Relaxed structures: MgZnSn2As4

In MgZnSn2As4, every Sn atom was replaced by Ge or Pb. Each began in the structure of MgZnSn2As4, and the atoms and the lattice relaxed within its symmetry.

MgZnSn2As4 (I-4), relaxed in vdW-DF2 (VASP):
{"group": "I-4", "cell": {"a": 6.193, "c": 12.396}, "sites": [["As", "8g", 0.2341, 0.2558, 0.8727], ["Mg", "2a", 0, 0, 0], ["Sn", "2b", 0, 0, 0.5], ["Sn", "2c", 0, 0.5, 0.25], ["Zn", "2d", 0, 0.5, 0.75]]}

MgZnSn2As4 (I-4), relaxed in WC (GPAW):
{"group": "I-4", "cell": {"a": 5.946, "c": 11.883}, "sites": [["As", "8g", 0.2365, 0.2602, 0.8708], ["Mg", "2a", 0, 0, 0], ["Sn", "2b", 0, 0, 0.5], ["Sn", "2c", 0, 0.5, 0.25], ["Zn", "2d", 0, 0.5, 0.75]]}

MgZnSn2As4 (I-4), relaxed in r2SCAN+SOC (our DFT code):
{"group": "I-4", "cell": {"a": 5.964, "c": 11.896}, "sites": [["As", "8g", 0.2381, 0.2592, 0.8712], ["Mg", "2a", 0, 0, 0], ["Sn", "2b", 0, 0, 0.5], ["Sn", "2c", 0, 0.5, 0.25], ["Zn", "2d", 0, 0.5, 0.75]]}

MgZnSn2As4 (I-4), relaxed in HISS (our DFT code):
{"group": "I-4", "cell": {"a": 5.946, "c": 11.818}, "sites": [["As", "8g", 0.2414, 0.7419, 0.6286], ["Mg", "2a", 0, 0, 0], ["Sn", "2b", 0, 0, 0.5], ["Sn", "2c", 0, 0.5, 0.25], ["Zn", "2d", 0, 0.5, 0.75]]}

MgZnSn2As4 (I-4), relaxed in PBEsol+D3(BJ) (SIESTA):
{"group": "I-4", "cell": {"a": 5.921, "c": 11.868}, "sites": [["As", "8g", 0.2351, 0.2595, 0.8711], ["Mg", "2a", 0, 0, 0], ["Sn", "2b", 0, 0, 0.5], ["Sn", "2c", 0, 0.5, 0.25], ["Zn", "2d", 0, 0.5, 0.75]]}

MgZnGe2As4 (I-4), relaxed in r2SCAN (our DFT code):
{"group": "I-4", "cell": {"a": 5.8, "c": 11.227}, "sites": [["As", "8g", 0.2372, 0.2416, 0.3716], ["Ge", "2b", 0, 0, 0.5], ["Ge", "2c", 0, 0.5, 0.25], ["Mg", "2a", 0, 0, 0], ["Zn", "2d", 0, 0.5, 0.75]]}

MgZnGe2As4 (I-4), relaxed in PBEsol (our DFT code):
{"group": "I-4", "cell": {"a": 5.788, "c": 11.217}, "sites": [["As", "8g", 0.2386, 0.2407, 0.3711], ["Ge", "2b", 0, 0, 0.5], ["Ge", "2c", 0, 0.5, 0.25], ["Mg", "2a", 0, 0, 0], ["Zn", "2d", 0, 0.5, 0.75]]}

MgZnGe2As4 (I-4), relaxed in WC (GPAW):
{"group": "I-4", "cell": {"a": 5.795, "c": 11.237}, "sites": [["As", "8g", 0.2393, 0.2406, 0.3711], ["Ge", "2b", 0, 0, 0.5], ["Ge", "2c", 0, 0.5, 0.25], ["Mg", "2a", 0, 0, 0], ["Zn", "2d", 0, 0.5, 0.75]]}

MgZnGe2As4 (I-4), relaxed in r2SCAN+SOC (our DFT code):
{"group": "I-4", "cell": {"a": 5.8, "c": 11.229}, "sites": [["As", "8g", 0.2372, 0.2416, 0.3716], ["Ge", "2b", 0, 0, 0.5], ["Ge", "2c", 0, 0.5, 0.25], ["Mg", "2a", 0, 0, 0], ["Zn", "2d", 0, 0.5, 0.75]]}

MgZnGe2As4 (I-4), relaxed in HISS (our DFT code):
{"group": "I-4", "cell": {"a": 5.784, "c": 11.156}, "sites": [["As", "8g", 0.2342, 0.2422, 0.3718], ["Ge", "2b", 0, 0, 0.5], ["Ge", "2c", 0, 0.5, 0.25], ["Mg", "2a", 0, 0, 0], ["Zn", "2d", 0, 0.5, 0.75]]}

MgZnPb2As4 (I-4), relaxed in PBEsol (our DFT code):
{"group": "I-4", "cell": {"a": 6.012, "c": 12.23}, "sites": [["As", "8g", 0.2231, 0.2614, 0.8705], ["Mg", "2a", 0, 0, 0], ["Pb", "2b", 0, 0, 0.5], ["Pb", "2c", 0, 0.5, 0.25], ["Zn", "2d", 0, 0.5, 0.75]]}

MgZnPb2As4 (I-4), relaxed in vdW-DF2 (VASP):
{"group": "I-4", "cell": {"a": 6.286, "c": 12.771}, "sites": [["As", "8g", 0.2189, 0.2572, 0.8724], ["Mg", "2a", 0, 0, 0], ["Pb", "2b", 0, 0, 0.5], ["Pb", "2c", 0, 0.5, 0.25], ["Zn", "2d", 0, 0.5, 0.75]]}

MgZnPb2As4 (I-4), relaxed in WC (GPAW):
{"group": "I-4", "cell": {"a": 6.012, "c": 12.222}, "sites": [["As", "8g", 0.2234, 0.2613, 0.8705], ["Mg", "2a", 0, 0, 0], ["Pb", "2b", 0, 0, 0.5], ["Pb", "2c", 0, 0.5, 0.25], ["Zn", "2d", 0, 0.5, 0.75]]}

MgZnPb2As4 (I-4), relaxed in r2SCAN+SOC (our DFT code):
{"group": "I-4", "cell": {"a": 6.033, "c": 12.231}, "sites": [["As", "8g", 0.225, 0.2603, 0.8709], ["Mg", "2a", 0, 0, 0], ["Pb", "2b", 0, 0, 0.5], ["Pb", "2c", 0, 0.5, 0.25], ["Zn", "2d", 0, 0.5, 0.75]]}

MgZnPb2As4 (I-4), relaxed in HISS (our DFT code):
{"group": "I-4", "cell": {"a": 6.012, "c": 12.096}, "sites": [["As", "8g", 0.2301, 0.2591, 0.8713], ["Mg", "2a", 0, 0, 0], ["Pb", "2b", 0, 0, 0.5], ["Pb", "2c", 0, 0.5, 0.25], ["Zn", "2d", 0, 0.5, 0.75]]}

MgZnPb2As4 (I-4), relaxed in HSE06 (VASP):
{"group": "I-4", "cell": {"a": 6.041, "c": 12.184}, "sites": [["As", "8g", 0.2282, 0.2585, 0.8715], ["Mg", "2a", 0, 0, 0], ["Pb", "2b", 0, 0, 0.5], ["Pb", "2c", 0, 0.5, 0.25], ["Zn", "2d", 0, 0.5, 0.75]]}

MgZnPb2As4 (I-4), relaxed in PBEsol+D3(BJ) (SIESTA):
{"group": "I-4", "cell": {"a": 5.984, "c": 12.215}, "sites": [["As", "8g", 0.2221, 0.2602, 0.8709], ["Mg", "2a", 0, 0, 0], ["Pb", "2b", 0, 0, 0.5], ["Pb", "2c", 0, 0.5, 0.25], ["Zn", "2d", 0, 0.5, 0.75]]}

MgZnPb2As4 (I-4), held on the lattice of MgZnSn2As4, relaxed in r2SCAN (our DFT code):
{"group": "I-4", "cell": {"a": 5.965, "c": 11.898}, "sites": [["As", "8g", 0.2232, 0.26, 0.871], ["Mg", "2a", 0, 0, 0], ["Pb", "2b", 0, 0, 0.5], ["Pb", "2c", 0, 0.5, 0.25], ["Zn", "2d", 0, 0.5, 0.75]]}

MgZnPb2As4 (I-4), held on the lattice of MgZnSn2As4, relaxed in PBEsol (our DFT code):
{"group": "I-4", "cell": {"a": 5.944, "c": 11.881}, "sites": [["As", "8g", 0.2221, 0.2609, 0.8707], ["Mg", "2a", 0, 0, 0], ["Pb", "2b", 0, 0, 0.5], ["Pb", "2c", 0, 0.5, 0.25], ["Zn", "2d", 0, 0.5, 0.75]]}

MgZnPb2As4 (I-4), held on the lattice of MgZnSn2As4, relaxed in WC (GPAW):
{"group": "I-4", "cell": {"a": 5.946, "c": 11.883}, "sites": [["As", "8g", 0.2225, 0.2608, 0.8707], ["Mg", "2a", 0, 0, 0], ["Pb", "2b", 0, 0, 0.5], ["Pb", "2c", 0, 0.5, 0.25], ["Zn", "2d", 0, 0.5, 0.75]]}

MgZnPb2As4 (I-4), held on the lattice of MgZnSn2As4, relaxed in r2SCAN+SOC (our DFT code):
{"group": "I-4", "cell": {"a": 5.964, "c": 11.896}, "sites": [["As", "8g", 0.224, 0.2601, 0.871], ["Mg", "2a", 0, 0, 0], ["Pb", "2b", 0, 0, 0.5], ["Pb", "2c", 0, 0.5, 0.25], ["Zn", "2d", 0, 0.5, 0.75]]}

MgZnPb2As4 (I-4), held on the lattice of MgZnSn2As4, relaxed in HISS (our DFT code):
{"group": "I-4", "cell": {"a": 5.946, "c": 11.817}, "sites": [["As", "8g", 0.2289, 0.2592, 0.8713], ["Mg", "2a", 0, 0, 0], ["Pb", "2b", 0, 0, 0.5], ["Pb", "2c", 0, 0.5, 0.25], ["Zn", "2d", 0, 0.5, 0.75]]}

MgZnPb2As4 (I-4), held on the lattice of MgZnSn2As4, relaxed in HSE06 (VASP):
{"group": "I-4", "cell": {"a": 5.972, "c": 11.893}, "sites": [["As", "8g", 0.2271, 0.2585, 0.8716], ["Mg", "2a", 0, 0, 0], ["Pb", "2b", 0, 0, 0.5], ["Pb", "2c", 0, 0.5, 0.25], ["Zn", "2d", 0, 0.5, 0.75]]}
